Relaxed structures from a DFT study of C on S's site in CdS (F-43m)

They can include metastable forms and reference structures, such as a clean host or a free molecule. Learned potentials proposed many of the starting structures, and made any amorphous part.

A periodic cell (CCd27S26, charge -2), relaxed in r2SCAN:
54
Lattice="-8.8163 0 8.8163 0 8.8163 8.8163 -8.8163 8.8163 0" pbc="T T T"
Cd -5.877 2.947 2.938
Cd -11.71 8.814 2.948
Cd -8.827 5.922 2.952
S -4.406 4.417 4.408
S -7.321 7.367 4.387
S -10.271 10.311 4.398
Cd -8.823 8.813 5.833
Cd -8.818 2.946 5.934
Cd -11.751 5.878 5.879
Cd -5.914 5.892 5.878
Cd -14.681 8.813 5.918
Cd -11.751 11.748 5.875
S -4.402 7.349 7.341
S -7.347 10.282 7.337
S -10.282 13.233 7.347
S -7.302 4.384 7.372
S -10.273 7.338 7.354
S -13.228 10.31 7.356
Cd -11.698 2.945 8.813
Cd -8.816 5.829 8.814
Cd -14.678 5.922 8.802
Cd -11.792 8.813 8.804
Cd -5.877 8.819 8.811
Cd -8.817 11.761 8.813
Cd -11.756 14.708 8.847
Cd -17.395 9.051 9.05
Cd -14.912 11.537 9.039
S -10.259 4.384 10.326
S -7.345 7.335 10.286
S -13.238 7.366 10.306
C -16.162 10.308 10.283
S -10.291 10.282 10.283
S -4.398 10.281 10.287
S -13.24 13.204 10.25
S -7.346 13.232 10.284
S -10.265 16.179 10.264
Cd -14.928 9.05 11.515
Cd -17.404 11.539 11.529
Cd -11.75 5.892 11.718
Cd -8.818 8.82 11.754
Cd -11.806 11.761 11.759
Cd -14.691 14.647 11.756
S -10.288 7.35 13.229
S -13.255 10.245 13.191
S -7.343 10.281 13.234
S -16.196 13.203 13.204
S -10.282 13.204 13.226
S -13.226 16.153 13.219
Cd -14.688 11.761 14.639
Cd -11.755 8.873 14.692
Cd -17.597 14.707 14.689
S -10.25 10.241 16.197
S -13.221 13.205 16.164
S -16.182 16.18 16.18

A periodic cell (CCd27S26, atomic moments summing to 1.2 μB), relaxed in r2SCAN:
54
Lattice="-8.8163 0 8.8163 0 8.8163 8.8163 -8.8163 8.8163 0" pbc="T T T"
Cd -8.802 5.94 2.915
S -4.4 4.388 4.409
S -7.301 7.378 4.382
S -10.251 10.266 4.381
Cd -11.754 5.887 5.875
Cd -5.882 5.872 5.874
Cd -8.795 8.795 5.879
Cd -2.93 8.773 5.882
Cd -11.75 11.747 5.88
S -7.341 10.284 7.347
S -7.345 4.363 7.369
S -10.286 7.341 7.359
S -4.412 7.318 7.363
S -13.253 10.266 7.375
S -10.281 13.208 7.351
Cd -11.755 2.957 8.804
Cd -14.703 5.942 8.839
Cd -8.817 5.867 8.82
Cd -11.77 8.798 8.846
Cd -5.877 8.824 8.818
Cd -8.806 11.755 8.827
Cd -11.746 14.69 8.836
Cd -8.695 0.284 8.88
Cd -14.844 11.598 8.892
S -13.28 13.152 10.25
S -10.223 16.229 10.217
S -10.235 4.346 10.309
S -7.345 7.337 10.285
C -16.14 10.199 10.305
S -10.289 10.283 10.289
S -4.4 10.284 10.281
S -7.343 13.233 10.285
S -13.27 7.399 10.355
Cd -11.757 5.874 11.741
Cd -2.922 8.801 11.724
Cd -14.807 9.071 11.695
Cd -17.508 11.605 11.657
Cd -5.882 11.758 11.743
Cd -14.692 14.677 11.742
Cd -8.815 8.824 11.751
Cd -11.764 11.767 11.76
S -10.268 7.317 13.215
S -7.346 10.284 13.222
S -16.165 13.17 13.192
S -10.278 13.259 13.192
S -13.222 16.154 13.205
S -13.192 10.281 13.259
Cd -5.888 8.799 14.684
Cd -14.668 11.768 14.707
Cd -8.838 11.777 14.667
Cd -17.614 14.691 14.702
S -10.305 10.296 16.135
S -13.234 13.261 16.186
S -16.2 16.214 16.2

A periodic cell (CCd27S26, charge -1, atomic moments summing to 0.6 μB), relaxed in r2SCAN:
54
Lattice="-8.8163 0 8.8163 0 8.8163 8.8163 -8.8163 8.8163 0" pbc="T T T"
Cd -11.681 8.838 2.917
S -10.196 10.357 4.324
S -4.395 4.385 4.411
S -7.349 7.317 4.419
Cd -8.828 8.832 5.835
Cd -11.754 5.882 5.875
Cd -5.868 5.873 5.879
Cd -0.015 5.867 5.87
Cd -14.681 8.826 5.902
Cd -11.758 11.707 5.872
S -7.375 4.415 7.333
S -10.312 7.384 7.347
S -7.348 10.28 7.338
S -10.301 13.196 7.342
S -4.404 7.336 7.352
S -13.317 10.352 7.419
Cd -11.688 2.924 8.813
Cd -14.67 5.895 8.811
Cd -8.849 5.889 8.806
Cd -11.83 8.837 8.826
Cd -5.876 8.824 8.813
Cd -8.817 11.755 8.817
Cd -11.764 14.683 8.833
Cd -17.371 8.954 8.937
Cd -6.224 2.848 9.003
S -13.288 13.178 10.241
S -10.249 16.18 10.227
S -10.23 4.37 10.32
S -7.346 7.34 10.283
S -13.26 7.36 10.33
C -16.169 10.191 10.284
S -10.3 10.279 10.283
S -4.393 10.282 10.282
S -7.345 13.223 10.282
Cd -17.292 11.673 11.541
Cd -14.957 8.948 11.61
Cd -11.752 5.871 11.732
Cd -11.825 11.74 11.749
Cd -5.877 11.758 11.749
Cd -8.84 14.716 11.746
Cd -8.821 8.822 11.752
Cd -14.662 14.701 11.757
S -10.292 7.335 13.217
S -13.267 10.215 13.19
S -7.345 10.281 13.226
S -16.138 13.231 13.23
S -10.311 13.204 13.203
S -13.192 16.196 13.213
Cd -11.76 8.839 14.689
Cd -14.663 11.742 14.67
Cd -8.852 11.746 14.703
S -16.158 16.131 16.139
S -10.246 10.217 16.184
S -13.198 13.199 16.173

A periodic cell (CCd64S63, charge -2), relaxed in r2SCAN:
128
Lattice="-11.755 0 11.755 0 11.755 11.755 -11.755 11.755 0" pbc="T T T"
Cd -5.859 2.934 2.934
Cd -8.822 5.898 2.933
Cd -11.757 8.875 2.94
Cd -14.632 11.756 2.939
S -4.41 4.411 4.412
S -7.345 7.347 4.41
S -10.255 10.305 4.386
S -13.208 13.255 4.392
Cd -11.755 11.756 5.816
Cd -8.822 2.934 5.896
Cd -11.758 5.881 5.887
Cd -5.88 5.881 5.875
Cd -14.691 8.817 5.876
Cd -8.836 8.842 5.853
Cd -17.626 11.751 5.883
Cd -14.672 14.681 5.856
S -7.343 4.411 7.345
S -10.276 7.345 7.346
S -4.407 7.348 7.347
S -13.217 10.287 7.342
S -7.345 10.283 7.345
S -16.162 13.229 7.347
S -10.287 13.221 7.332
S -13.227 16.165 7.349
Cd -14.687 5.869 8.823
Cd -8.832 5.859 8.837
Cd -2.936 5.88 8.818
Cd -17.634 8.816 8.819
Cd -11.758 8.808 8.812
Cd -5.879 8.823 8.817
Cd -14.698 11.751 8.81
Cd -8.822 11.762 8.797
Cd -17.652 14.682 8.836
Cd -11.749 14.689 8.798
Cd -11.749 2.934 8.883
Cd -20.57 11.756 8.877
S -10.246 4.387 10.306
S -13.214 7.334 10.295
S -7.342 7.348 10.282
S -16.166 10.286 10.291
S -10.282 10.282 10.285
S -4.407 10.282 10.284
S -13.225 13.225 10.284
S -7.346 13.218 10.285
S -19.115 13.255 10.3
S -16.16 16.166 10.282
S -10.288 16.162 10.285
S -13.225 19.102 10.284
Cd -14.628 2.934 11.761
Cd -11.749 5.813 11.76
Cd -17.623 5.881 11.751
Cd -14.697 8.808 11.751
Cd -8.821 8.799 11.76
Cd -20.57 8.875 11.753
Cd -17.692 11.756 11.754
Cd -11.759 11.752 11.751
Cd -5.859 11.762 11.761
Cd -14.711 14.689 11.761
Cd -8.812 14.698 11.751
Cd -17.652 17.614 11.77
Cd -11.748 17.652 11.761
Cd -14.671 20.596 11.773
Cd -23.276 11.985 11.989
Cd -20.796 14.468 11.982
S -16.163 7.345 13.233
S -10.284 7.33 13.225
S -13.225 10.282 13.227
S -7.345 10.282 13.223
C -22.04 13.235 13.223
S -16.178 13.221 13.222
S -10.285 13.222 13.225
S -4.392 13.221 13.228
S -19.119 16.143 13.188
S -13.225 16.162 13.222
S -7.345 16.162 13.228
S -16.161 19.1 13.217
S -10.285 19.116 13.225
S -13.204 22.058 13.194
S -13.204 4.387 13.263
S -19.122 10.304 13.254
Cd -20.805 11.985 14.457
Cd -23.281 14.469 14.465
Cd -14.672 5.858 14.678
Cd -17.656 8.842 14.675
Cd -11.749 8.799 14.689
Cd -14.712 11.762 14.687
Cd -8.812 11.752 14.698
Cd -17.697 14.69 14.69
Cd -11.759 14.698 14.698
Cd -20.574 17.569 14.69
Cd -14.702 17.636 14.698
Cd -17.627 20.564 14.698
S -19.128 13.185 16.136
S -22.077 16.142 16.144
S -13.228 7.348 16.167
S -16.164 10.283 16.165
S -10.287 10.282 16.165
S -13.224 13.218 16.164
S -7.345 13.225 16.165
S -16.169 16.149 16.156
S -10.282 16.162 16.165
S -19.109 19.09 16.156
S -13.218 19.1 16.16
S -16.157 22.041 16.159
Cd -14.693 8.823 17.631
Cd -17.658 11.777 17.607
Cd -20.575 14.69 17.568
Cd -14.7 14.695 17.641
Cd -23.494 17.614 17.611
Cd -17.637 17.625 17.628
Cd -20.567 20.564 17.637
Cd -11.748 11.762 17.651
S -13.225 10.282 19.103
S -16.163 13.21 19.102
S -10.282 13.221 19.118
S -19.109 16.149 19.095
S -13.214 16.148 19.111
S -22.048 19.1 19.103
S -16.161 19.092 19.103
S -19.105 22.041 19.107
Cd -14.669 11.776 20.596
Cd -17.625 14.695 20.565
Cd -20.567 17.636 20.563
Cd -23.491 20.597 20.595
S -16.154 16.148 22.05
S -19.105 19.1 22.046
S -13.197 13.184 22.068
S -22.07 22.059 22.061

A periodic cell (CCd64S63, atomic moments summing to 1.2 μB), relaxed in r2SCAN:
128
Lattice="-11.755 0 11.755 0 11.755 11.755 -11.755 11.755 0" pbc="T T T"
Cd -8.821 5.893 2.933
Cd -11.739 8.883 2.915
S -4.398 4.392 4.407
S -7.342 7.34 4.412
S -10.247 10.336 4.373
S -13.173 13.197 4.366
Cd -11.751 5.905 5.855
Cd -5.876 5.867 5.877
Cd -14.686 8.826 5.867
Cd -8.819 8.837 5.857
Cd -2.93 8.799 5.875
Cd -11.729 11.735 5.878
Cd -5.869 11.741 5.887
Cd -14.664 14.674 5.852
S -4.405 7.333 7.349
S -13.221 10.288 7.35
S -16.163 13.227 7.346
S -10.282 13.226 7.35
S -13.219 16.148 7.342
S -7.348 4.392 7.353
S -10.272 7.342 7.351
S -7.343 10.273 7.358
Cd -8.826 5.85 8.834
Cd -14.699 5.891 8.811
Cd -17.64 8.825 8.824
Cd -11.752 8.814 8.818
Cd -5.878 8.799 8.824
Cd -2.939 11.744 8.813
Cd -14.696 11.755 8.823
Cd -8.813 11.757 8.814
Cd -17.66 14.674 8.843
Cd -11.749 14.692 8.82
Cd -14.69 17.623 8.82
S -10.299 4.358 10.314
S -13.222 7.339 10.295
S -7.355 7.326 10.295
S -16.173 10.292 10.3
S -10.285 10.284 10.285
S -4.41 10.277 10.287
S -19.151 13.198 10.328
S -13.223 13.221 10.288
S -7.345 13.228 10.284
S -16.17 16.148 10.288
S -10.285 16.165 10.288
S -13.223 19.1 10.284
Cd -11.629 0.288 11.811
Cd -17.647 5.903 11.763
Cd -11.757 5.866 11.759
Cd -14.698 8.817 11.762
Cd -8.818 8.816 11.753
Cd -20.584 8.884 11.781
Cd -17.653 11.74 11.79
Cd -11.754 11.756 11.756
Cd -5.876 11.759 11.751
Cd -20.728 14.537 11.822
Cd -14.693 14.691 11.76
Cd -8.816 14.698 11.755
Cd -17.668 17.589 11.77
Cd -11.749 17.645 11.759
Cd -14.653 20.61 11.764
S -13.159 4.332 13.235
S -16.159 7.344 13.25
S -10.287 7.339 13.223
S -13.225 10.285 13.227
S -7.347 10.285 13.22
C -22.021 13.134 13.241
S -16.165 13.227 13.228
S -10.285 13.224 13.224
S -4.407 13.228 13.219
S -19.18 16.072 13.204
S -13.222 16.165 13.222
S -7.35 16.166 13.226
S -16.166 19.1 13.195
S -10.286 19.114 13.223
S -13.142 22.135 13.164
S -19.171 10.368 13.287
Cd -20.693 12.016 14.643
Cd -23.381 14.545 14.607
Cd -14.663 5.841 14.682
Cd -17.666 8.85 14.688
Cd -11.755 8.816 14.692
Cd -5.876 8.814 14.683
Cd -2.922 11.741 14.658
Cd -14.698 11.759 14.696
Cd -8.817 11.756 14.691
Cd -17.641 14.699 14.701
Cd -11.755 14.698 14.692
Cd -5.879 14.694 14.688
Cd -20.573 17.613 14.681
Cd -14.683 17.655 14.682
S -22.029 16.101 16.123
S -16.162 16.183 16.147
S -19.108 19.088 16.147
S -13.208 19.137 16.134
S -16.154 22.045 16.145
S -13.211 7.325 16.157
S -16.154 10.273 16.168
S -10.287 10.284 16.162
S -19.079 13.232 16.192
S -13.227 13.228 16.162
S -7.347 13.222 16.16
S -10.285 16.166 16.159
Cd -8.82 8.811 17.626
Cd -11.758 11.759 17.63
Cd -5.875 11.755 17.624
Cd -20.549 14.698 17.647
Cd -14.702 14.704 17.622
Cd -8.82 14.695 17.626
Cd -23.494 17.599 17.611
Cd -17.63 17.643 17.632
S -13.222 10.277 19.096
S -16.159 13.227 19.105
S -10.288 13.227 19.096
S -19.104 16.186 19.116
S -13.228 16.189 19.078
S -22.056 19.101 19.1
S -16.164 19.119 19.099
S -19.106 22.04 19.095
Cd -11.777 14.708 20.543
Cd -8.837 11.738 20.567
Cd -17.63 14.704 20.573
Cd -20.576 17.658 20.589
Cd -23.5 20.602 20.6
S -13.242 13.246 22.013
S -16.172 16.187 22.048
S -19.121 19.138 22.064
S -22.074 22.108 22.089
Cd -14.698 14.706 23.498

A periodic cell (CCd64S63, charge -1, atomic moments summing to 0.6 μB), relaxed in r2SCAN:
128
Lattice="-11.755 0 11.755 0 11.755 11.755 -11.755 11.755 0" pbc="T T T"
Cd -9.159 11.875 2.839
Cd -8.819 5.881 2.936
Cd -5.921 8.837 2.92
Cd -14.595 11.775 2.905
S -13.115 13.283 4.326
S -4.386 4.39 4.398
S -7.336 7.324 4.414
S -10.307 10.236 4.446
Cd -5.913 11.76 5.848
Cd -14.637 14.657 5.823
Cd -5.845 0.015 5.862
Cd -5.86 5.849 5.873
Cd -0.005 5.872 5.873
Cd -14.69 8.828 5.869
Cd -8.803 8.8 5.885
Cd -2.954 8.809 5.864
Cd -11.771 11.767 5.855
S -7.345 4.396 7.349
S -10.298 7.34 7.349
S -4.41 7.333 7.345
S -10.281 13.225 7.339
S -16.163 13.257 7.345
S -13.229 16.151 7.341
S -13.242 10.307 7.353
S -7.34 10.273 7.357
Cd -14.696 5.88 8.817
Cd -8.816 5.872 8.816
Cd -17.636 8.826 8.819
Cd -11.764 8.826 8.807
Cd -5.865 8.809 8.827
Cd -0.019 8.799 8.806
Cd -20.558 11.765 8.83
Cd -14.725 11.769 8.826
Cd -8.815 11.757 8.807
Cd -11.752 14.691 8.809
Cd -14.716 17.603 8.816
Cd -17.692 14.656 8.865
S -10.338 4.442 10.251
S -7.347 7.34 10.289
S -13.254 7.378 10.287
S -16.211 10.322 10.312
S -10.286 10.288 10.283
S -4.397 10.28 10.29
S -13.229 13.227 10.288
S -7.341 13.222 10.285
S -16.188 16.143 10.292
S -10.284 16.161 10.284
S -13.239 19.078 10.276
S -19.215 13.281 10.361
Cd -14.601 2.916 11.763
Cd -17.604 5.867 11.759
Cd -11.795 5.894 11.757
Cd -20.55 8.828 11.764
Cd -14.733 8.84 11.765
Cd -8.816 8.816 11.753
Cd -17.735 11.773 11.78
Cd -11.76 11.755 11.753
Cd -5.857 11.764 11.755
Cd -23.165 11.878 11.847
Cd -14.713 14.684 11.764
Cd -8.812 14.695 11.753
Cd -17.681 17.586 11.777
Cd -11.757 17.635 11.754
Cd -14.653 20.595 11.769
Cd -9.208 2.845 11.894
S -16.159 7.34 13.248
S -10.286 7.349 13.222
S -13.231 10.29 13.228
S -7.341 10.292 13.218
C -22.042 13.174 13.224
S -16.198 13.221 13.225
S -10.286 13.224 13.223
S -4.376 13.224 13.218
S -19.197 16.105 13.175
S -13.232 16.158 13.221
S -7.341 16.16 13.223
S -16.169 19.096 13.195
S -10.287 19.101 13.222
S -13.142 22.085 13.155
S -13.134 4.352 13.269
S -19.184 10.326 13.287
Cd -23.122 14.603 14.546
Cd -14.649 5.832 14.666
Cd -11.756 8.816 14.694
Cd -5.839 8.84 14.679
Cd -14.718 11.761 14.688
Cd -8.812 11.756 14.693
Cd -17.726 14.671 14.68
Cd -11.762 14.694 14.693
Cd -5.86 14.686 14.68
Cd -20.533 17.65 14.687
Cd -14.726 17.622 14.684
Cd -11.779 20.584 14.678
S -19.175 13.16 16.123
S -16.207 16.138 16.134
S -13.246 19.092 16.147
S -16.116 22.078 16.131
S -13.228 7.34 16.157
S -16.178 10.279 16.154
S -10.285 10.287 16.163
S -13.233 13.22 16.159
S -7.342 13.229 16.157
S -21.992 16.2 16.193
S -10.29 16.161 16.161
S -19.073 19.133 16.157
Cd -11.759 11.755 17.636
Cd -20.532 14.686 17.628
Cd -14.73 14.684 17.616
Cd -8.821 14.692 17.634
Cd -17.631 17.635 17.628
Cd -11.768 17.636 17.627
Cd -20.563 20.58 17.639
S -13.235 10.273 19.088
S -16.165 13.194 19.1
S -10.291 13.224 19.103
S -19.076 16.16 19.119
S -13.253 16.158 19.08
S -22.032 19.096 19.095
S -16.162 19.113 19.099
S -19.083 22.062 19.09
Cd -14.663 11.761 20.596
Cd -17.6 14.687 20.583
Cd -11.797 14.684 20.569
Cd -20.564 17.636 20.573
S -19.082 19.091 22.05
S -22.02 21.991 21.996
S -13.153 13.159 22.076
S -16.12 16.138 22.065

A periodic cell (CCd27S26, atomic moments summing to 1.1 μB), relaxed in r2SCAN:
54
Lattice="-8.8163 0 8.8163 0 8.8163 8.8163 -8.8163 8.8163 0" pbc="T T T"
Cd -2.919 0.018 2.935
Cd -5.871 2.943 2.941
Cd -6.046 8.912 2.869
Cd -8.812 5.874 2.962
S -4.381 4.385 4.411
S -7.334 7.314 4.436
S -10.232 10.303 4.37
Cd -5.863 0.03 5.883
Cd -11.758 5.889 5.882
Cd -5.83 5.876 5.891
Cd -8.81 8.808 5.877
Cd -11.737 11.751 5.898
S -7.38 4.421 7.336
S -7.347 10.276 7.343
S -4.383 7.341 7.37
S -10.33 7.379 7.355
S -13.294 10.334 7.401
S -10.264 13.222 7.357
Cd -11.744 2.947 8.807
Cd -14.664 5.88 8.838
Cd -8.835 5.925 8.799
Cd -11.824 8.837 8.845
Cd -5.878 8.825 8.814
Cd -8.812 11.742 8.828
Cd -11.741 14.693 8.843
Cd -6.167 2.834 8.913
Cd -17.522 8.973 8.878
S -13.308 13.162 10.234
S -10.253 4.384 10.278
S -13.251 7.349 10.342
S -7.351 7.351 10.287
S -10.31 10.281 10.29
S -4.4 10.28 10.282
S -7.348 13.211 10.291
S -10.22 16.208 10.274
C -16.062 10.219 10.366
Cd -17.519 11.683 11.617
Cd -5.863 5.886 11.743
Cd -8.821 8.837 11.746
Cd -11.827 11.74 11.748
Cd -11.731 5.886 11.756
S -10.26 7.335 13.235
S -13.24 10.219 13.219
S -7.354 10.286 13.227
S -16.157 13.182 13.188
S -10.335 13.213 13.198
S -13.223 16.171 13.218
Cd -11.737 8.825 14.697
Cd -14.669 11.73 14.67
Cd -8.839 11.781 14.671
Cd -17.599 14.705 14.702
S -10.262 10.283 16.175
S -13.232 13.21 16.156
S -16.145 16.197 16.21

A periodic cell (CCd27S26, net moment 2 μB), relaxed in HSE06:
54
Lattice="-8.8163 0 8.8163 0 8.8163 8.8163 -8.8163 8.8163 0" pbc="T T T"
Cd -8.802 5.947 2.917
S -4.399 4.385 4.409
S -7.304 7.375 4.393
S -10.256 10.254 4.388
Cd -11.756 5.89 5.873
Cd -5.876 5.871 5.871
Cd -8.793 8.793 5.886
Cd -2.932 8.78 5.881
Cd -11.751 11.74 5.879
Cd -8.804 14.691 5.888
S -10.282 13.203 7.349
S -7.35 4.367 7.36
S -10.286 7.34 7.362
S -4.407 7.318 7.36
S -13.248 10.256 7.367
S -7.34 10.283 7.351
Cd -11.759 2.957 8.804
Cd -14.7 5.948 8.839
Cd -8.818 5.864 8.82
Cd -11.767 8.798 8.85
Cd -5.873 8.816 8.816
Cd -14.801 11.638 8.85
Cd -8.804 11.76 8.829
Cd -11.741 14.689 8.832
Cd -8.712 0.262 8.86
S -10.231 16.223 10.22
S -10.241 4.349 10.306
S -7.345 7.331 10.284
C -16.138 10.175 10.304
S -10.286 10.283 10.29
S -4.403 10.285 10.279
S -13.272 13.157 10.253
S -7.343 13.242 10.286
S -13.26 7.393 10.352
Cd -11.757 5.873 11.744
Cd -2.926 8.8 11.719
Cd -14.788 9.051 11.717
Cd -17.549 11.645 11.705
Cd -5.883 11.763 11.742
Cd -14.692 14.673 11.74
Cd -8.816 8.816 11.752
Cd -11.758 11.766 11.759
S -10.271 7.318 13.218
S -7.349 10.285 13.218
S -16.161 13.176 13.202
S -10.281 13.261 13.191
S -13.226 16.156 13.201
S -13.191 10.293 13.261
Cd -5.894 8.797 14.68
Cd -14.669 11.769 14.716
Cd -8.84 11.777 14.659
S -10.307 10.305 16.13
S -13.232 13.261 16.185
S -16.198 16.206 16.192

A periodic cell (CCd27S26, charge -1, net moment 1 μB), relaxed in HSE06:
54
Lattice="-8.8163 0 8.8163 0 8.8163 8.8163 -8.8163 8.8163 0" pbc="T T T"
Cd -11.681 8.838 2.912
S -10.201 10.338 4.335
S -4.397 4.388 4.407
S -7.361 7.317 4.42
Cd -8.828 8.83 5.845
Cd -11.755 5.882 5.873
Cd -5.876 5.869 5.878
Cd -0.007 5.865 5.868
Cd -14.685 8.824 5.894
Cd -11.757 11.707 5.873
S -7.392 4.416 7.338
S -4.405 7.332 7.347
S -10.323 7.386 7.344
S -7.343 10.281 7.341
S -10.298 13.202 7.343
S -13.312 10.333 7.41
Cd -11.687 2.925 8.813
Cd -14.671 5.888 8.81
Cd -8.855 5.904 8.802
Cd -11.828 8.837 8.832
Cd -5.873 8.821 8.811
Cd -8.818 11.754 8.816
Cd -11.766 14.682 8.838
Cd -17.367 8.951 8.932
Cd -6.219 2.852 8.998
S -10.248 16.174 10.236
S -10.223 4.373 10.306
S -7.347 7.345 10.284
S -13.262 7.355 10.322
C -16.166 10.191 10.284
S -10.299 10.281 10.286
S -4.394 10.284 10.279
S -13.291 13.185 10.258
S -7.347 13.218 10.281
Cd -14.958 8.947 11.619
Cd -17.294 11.672 11.551
Cd -11.749 5.868 11.725
Cd -11.825 11.739 11.749
Cd -5.878 11.757 11.748
Cd -8.841 14.708 11.747
Cd -8.825 8.819 11.753
Cd -14.659 14.717 11.761
S -10.291 7.332 13.219
S -13.268 10.228 13.198
S -7.35 10.28 13.222
S -16.123 13.231 13.224
S -10.318 13.204 13.2
S -13.184 16.2 13.215
Cd -11.758 8.84 14.689
Cd -14.66 11.748 14.678
Cd -8.855 11.749 14.694
S -16.149 16.13 16.14
S -10.243 10.229 16.18
S -13.191 13.203 16.174

A periodic cell (CCd27S26, charge -2), relaxed in HSE06:
54
Lattice="-8.8163 0 8.8163 0 8.8163 8.8163 -8.8163 8.8163 0" pbc="T T T"
Cd -5.872 2.951 2.942
Cd -8.825 5.921 2.946
Cd -11.711 8.817 2.945
S -4.404 4.414 4.408
S -7.324 7.355 4.394
S -10.279 10.308 4.402
Cd -8.822 8.816 5.832
Cd -8.815 2.943 5.93
Cd -11.753 5.875 5.877
Cd -5.903 5.89 5.875
Cd -14.683 8.816 5.918
Cd -11.754 11.75 5.874
S -4.402 7.346 7.342
S -7.347 10.283 7.343
S -10.285 13.231 7.344
S -7.307 4.392 7.359
S -10.276 7.337 7.352
S -13.225 10.307 7.35
Cd -11.702 2.943 8.816
Cd -8.814 5.83 8.815
Cd -14.683 5.921 8.805
Cd -11.795 8.815 8.806
Cd -5.871 8.82 8.811
Cd -8.819 11.769 8.811
Cd -11.753 14.709 8.839
Cd -17.397 9.053 9.048
Cd -14.917 11.536 9.041
S -10.271 4.393 10.321
S -7.343 7.34 10.287
S -13.233 7.355 10.303
C -16.161 10.301 10.282
S -10.287 10.283 10.283
S -4.402 10.282 10.29
S -13.231 13.211 10.252
S -7.343 13.227 10.286
S -10.272 16.172 10.267
Cd -14.926 9.052 11.517
Cd -17.402 11.537 11.525
Cd -11.755 5.891 11.727
Cd -8.819 8.82 11.759
Cd -11.803 11.763 11.757
Cd -14.689 14.649 11.756
S -10.288 7.346 13.228
S -13.241 10.25 13.204
S -7.339 10.283 13.229
S -16.194 13.211 13.213
S -10.277 13.205 13.225
S -13.225 16.156 13.22
Cd -14.689 11.762 14.642
Cd -11.754 8.862 14.693
Cd -17.605 14.709 14.693
S -10.263 10.248 16.185
S -13.222 13.205 16.168
S -16.178 16.173 16.174

A periodic cell (CCd27S26, charge -1, net moment 1 μB), relaxed in HSE06:
54
Lattice="-8.8163 0 8.8163 0 8.8163 8.8163 -8.8163 8.8163 0" pbc="T T T"
Cd -5.876 2.943 2.935
Cd -8.827 5.899 2.942
Cd -11.694 8.84 2.924
S -10.193 10.351 4.322
S -4.396 4.384 4.413
S -7.333 7.331 4.409
Cd -8.809 8.838 5.829
Cd -8.835 2.933 5.909
Cd -11.751 5.891 5.878
Cd -5.878 5.867 5.88
Cd -14.695 8.84 5.924
Cd -11.754 11.71 5.875
Cd -8.811 14.683 5.871
S -4.405 7.331 7.349
S -10.3 7.394 7.338
S -7.339 10.287 7.342
S -10.291 13.2 7.34
S -7.358 4.405 7.366
S -13.309 10.351 7.434
Cd -11.706 2.931 8.802
Cd -14.678 5.899 8.812
Cd -8.837 5.907 8.797
Cd -11.811 8.839 8.829
Cd -5.868 8.825 8.81
Cd -8.813 11.759 8.818
Cd -11.757 14.684 8.825
Cd -17.416 8.959 8.983
Cd -14.986 11.686 9.074
S -10.241 4.389 10.289
S -13.236 7.346 10.314
S -7.341 7.354 10.288
C -16.158 10.177 10.285
S -10.29 10.287 10.291
S -4.396 10.287 10.283
S -13.255 13.208 10.287
S -7.343 13.222 10.286
S -10.266 16.164 10.257
Cd -17.33 11.684 11.504
Cd -14.899 8.957 11.589
Cd -11.747 5.865 11.741
Cd -8.82 8.825 11.762
Cd -11.793 11.749 11.772
Cd -14.662 14.727 11.775
S -10.283 7.33 13.221
S -13.244 10.232 13.204
S -7.345 10.288 13.23
S -16.138 13.223 13.209
S -10.291 13.213 13.228
S -13.198 16.213 13.238
Cd -11.751 8.829 14.693
Cd -14.664 11.75 14.666
S -10.255 10.23 16.186
S -13.207 13.213 16.165
S -16.168 16.147 16.161

A periodic cell (CCd27S26, net moment 2 μB), relaxed in DD-RSH-CAM:
54
Lattice="-8.8163 0 8.8163 0 8.8163 8.8163 -8.8163 8.8163 0" pbc="T T T"
Cd -8.801 5.95 2.913
S -4.399 4.385 4.409
S -7.302 7.372 4.395
S -10.257 10.255 4.389
Cd -11.756 5.889 5.873
Cd -5.876 5.869 5.873
Cd -8.794 8.793 5.886
Cd -2.931 8.775 5.882
Cd -11.751 11.739 5.879
Cd -8.803 14.688 5.888
S -10.282 13.203 7.349
S -7.352 4.369 7.359
S -10.287 7.342 7.363
S -4.408 7.317 7.361
S -13.247 10.258 7.366
S -7.34 10.284 7.35
Cd -8.719 0.257 8.848
Cd -11.76 2.957 8.804
Cd -14.702 5.95 8.842
Cd -8.818 5.864 8.821
Cd -5.873 8.816 8.816
Cd -14.799 11.641 8.842
Cd -8.804 11.759 8.829
Cd -11.742 14.687 8.834
Cd -11.77 8.798 8.851
S -13.274 13.156 10.249
S -10.229 16.225 10.214
S -10.24 4.349 10.308
S -7.345 7.332 10.284
C -16.135 10.171 10.307
S -10.286 10.284 10.29
S -4.403 10.286 10.279
S -7.343 13.243 10.286
S -13.261 7.393 10.358
Cd -11.756 5.87 11.743
Cd -2.924 8.799 11.718
Cd -14.778 9.041 11.732
Cd -17.552 11.648 11.711
Cd -5.883 11.762 11.742
Cd -14.691 14.672 11.739
Cd -8.816 8.816 11.752
Cd -11.758 11.766 11.758
S -10.271 7.317 13.217
S -7.349 10.286 13.218
S -16.161 13.177 13.202
S -10.28 13.265 13.187
S -13.225 16.157 13.2
S -13.186 10.296 13.267
Cd -5.894 8.797 14.681
Cd -14.668 11.77 14.717
Cd -8.841 11.778 14.656
S -10.311 10.308 16.126
S -13.234 13.266 16.188
S -16.2 16.206 16.19
